PbHg4Te5 (R3m)

This crystal was built from PbZn4Se5 (R3m; itself made from CdZn4Se5 by substitution) by replacing Se by Te, then replacing Zn by Mg, then replacing Mg by Hg.

How was it computed?
Our DFT code relaxed the cell in r2SCAN, with our DFT code's soft PAW datasets, plane waves to 500 eV, Gaussian smearing of 0.02 eV. That geometry also served for LDA (VASP). A copy was also relaxed with PBEsol (our DFT code) and the machine-learned potential MACE-MPA-0.

Computing times, on virtual CPUs of a shared Intel Xeon (Granite Rapids) server
Method | k-points | One run
r2SCAN (our DFT code) | 6×6×6 | 4.2 min on 2 CPUs
r2SCAN (VASP) | 6×6×6 | not given
PBEsol (our DFT code) | 6×6×6 | 4.5 min on 1 CPU
LDA (VASP) | 6×6×6 | not given
MACE-MPA-0 | n/a | under 1 s on 1 CPU
One run is the wall time to compute the 10-atom cell from scratch, at fixed geometry with those k-points, plus any analysis of its bands, orbitals and charges, which differs between methods.

A machine-learned potential finds that this structure, once disturbed, distorts and gains at least 30 meV per atom. Spin-orbit coupling is left out of the properties listed below, though the crystal holds Hg, Pb and Te.

Where are the atoms?
data_PbHg4Te5
_symmetry_space_group_name_H-M 'R3m'
_symmetry_Int_Tables_number 160
_cell_length_a 4.662
_cell_length_b 4.662
_cell_length_c 60.118
_cell_angle_alpha 90
_cell_angle_beta 90
_cell_angle_gamma 120
loop_
_atom_site_label
_atom_site_fract_x
_atom_site_fract_y
_atom_site_fract_z
Hg1 0 0 0.4058
Hg2 0 0 0.8018
Hg3 0 0 0.1982
Hg4 0 0 0.5941
Te1 0 0 0.0568
Te2 0 0 0.4536
Te3 0 0 0.8499
Te4 0 0 0.2463
Te5 0 0 0.6425
Pb1 0 0 0.001

Hg has 4 Te at 2.83 to 2.91 Å.

What is known of its stability?
At 0 K, MACE-MPA-0 finds a vibration that is very soft or unstable.

What does the calculation predict?
Method | Band gap (eV) | Formation energy (eV/atom) | Volume per atom (Å³)
r2SCAN | 0.14 | −0.200 | 37.72
PBEsol | 0.00 | −0.123 | 36.63
MACE-MPA-0 | n/a | −0.193 | 39.27
LDA | 0.00 | n/a | n/a

The r2SCAN gap is so narrow that the bands may be crossed or inverted.